Relaxed structures: KPt2S3

In KPt2S3, one S atom in 12 was replaced by P or Se. All runs used one cell of 24 atoms, in which the atoms and the lattice relaxed.

P substituting for S in KPt2S3 (R-3m), 1 in 12, spin-polarized, relaxed in r2SCAN (VASP):
24
Lattice="-3.5913 6.1653 0.0289 3.5436 6.1377 0 -3.5244 2.0348 -12.74" pbc="T T T"
K -3.582 10.251 -12.183
S -3.589 4.063 -10.704
S -5.423 7.223 -10.698
S -1.77 7.215 -10.704
Pt -1.797 3.084 -9.555
Pt -0.025 6.152 -9.555
Pt -3.595 6.167 -9.539
Pt -1.821 9.235 -9.526
S -1.765 5.111 -8.38
S -3.606 8.264 -8.367
S -1.873 11.266 -8.367
K 0.028 8.168 -6.875
K -3.578 6.157 -5.8
S -1.812 9.23 -4.49
S -1.689 3.082 -4.309
S 0.03 6.06 -4.309
Pt -1.762 5.109 -3.157
Pt 0.029 8.167 -3.157
Pt -3.518 8.226 -3.107
Pt -1.796 11.209 -3.107
P 1.881 7.098 -2.199
S -1.786 7.138 -1.985
S 0.012 10.253 -1.985
K -0.058 4.125 -0.474

P substituting for S in KPt2S3 (R-3m), 1 in 12, spin-polarized, relaxed in PBEsol (VASP):
24
Lattice="-3.591 6.1551 0.0328 3.5349 6.1227 0 -3.5137 2.0287 -12.5784" pbc="T T T"
K -3.571 10.225 -12.043
S -3.569 4.045 -10.552
S -1.753 7.191 -10.552
S -5.406 7.203 -10.544
Pt -1.779 3.07 -9.428
Pt -3.578 6.147 -9.412
Pt -0.013 6.129 -9.428
Pt -1.809 9.208 -9.401
S -1.75 5.092 -8.278
S -3.59 8.242 -8.264
S -1.863 11.233 -8.264
K 0.018 8.153 -6.777
K -3.581 6.149 -5.728
S -1.838 9.225 -4.421
S -1.689 3.084 -4.249
S 0.019 6.043 -4.249
Pt -1.771 5.104 -3.118
Pt -3.518 8.233 -3.062
Pt 0.015 8.155 -3.139
Pt -1.819 11.175 -3.062
P 1.864 7.087 -2.177
S -1.793 7.133 -1.976
S -0.003 10.232 -1.976
K -0.062 4.118 -0.449

Se substituting for S in KPt2S3 (R-3m), 1 in 12, relaxed in r2SCAN (VASP):
24
Lattice="-3.5787 6.1615 0.0476 3.5466 6.143 0 -3.4829 2.0109 -12.7729" pbc="T T T"
K -3.629 10.286 -12.178
S -3.536 4.042 -10.726
S -5.37 7.196 -10.702
S -1.722 7.184 -10.726
Pt -1.751 3.057 -9.57
Pt -3.539 6.139 -9.551
Pt 0.023 6.131 -9.57
Pt -1.767 9.211 -9.556
S -1.711 5.083 -8.394
S -3.538 8.236 -8.378
S -1.808 11.232 -8.378
K 0.04 8.168 -6.898
K -3.538 6.138 -5.828
S -1.686 3.069 -4.355
S 0.046 6.069 -4.355
S -1.785 9.221 -4.397
Pt -1.742 5.101 -3.194
Pt -3.496 8.207 -3.163
Pt 0.03 8.173 -3.194
Pt -1.762 11.21 -3.163
S -1.774 7.129 -2.024
S 0.032 10.258 -2.024
Se 1.874 7.109 -1.878
K -0.07 4.136 -0.501

Se substituting for S in KPt2S3 (R-3m), 1 in 12, relaxed in PBEsol (VASP):
24
Lattice="-3.5732 6.151 0.0544 3.5403 6.132 0 -3.4642 2 -12.6133" pbc="T T T"
K -3.61 10.26 -12.031
S -3.519 4.026 -10.579
S -5.35 7.177 -10.553
S -1.706 7.166 -10.579
Pt -1.736 3.045 -9.452
Pt 0.036 6.113 -9.452
Pt -3.521 6.121 -9.429
Pt -1.752 9.188 -9.434
S -1.694 5.066 -8.3
S -3.52 8.216 -8.28
S -1.794 11.205 -8.28
K 0.046 8.149 -6.8
K -3.524 6.123 -5.759
S -1.684 3.066 -4.286
S 0.043 6.057 -4.286
S -1.783 9.206 -4.33
Pt 0.029 8.16 -3.15
Pt -1.74 5.092 -3.149
Pt -3.489 8.195 -3.117
Pt -1.761 11.188 -3.117
S -1.773 7.117 -2.003
S 0.031 10.241 -2.003
Se 1.875 7.093 -1.857
K -0.067 4.127 -0.482
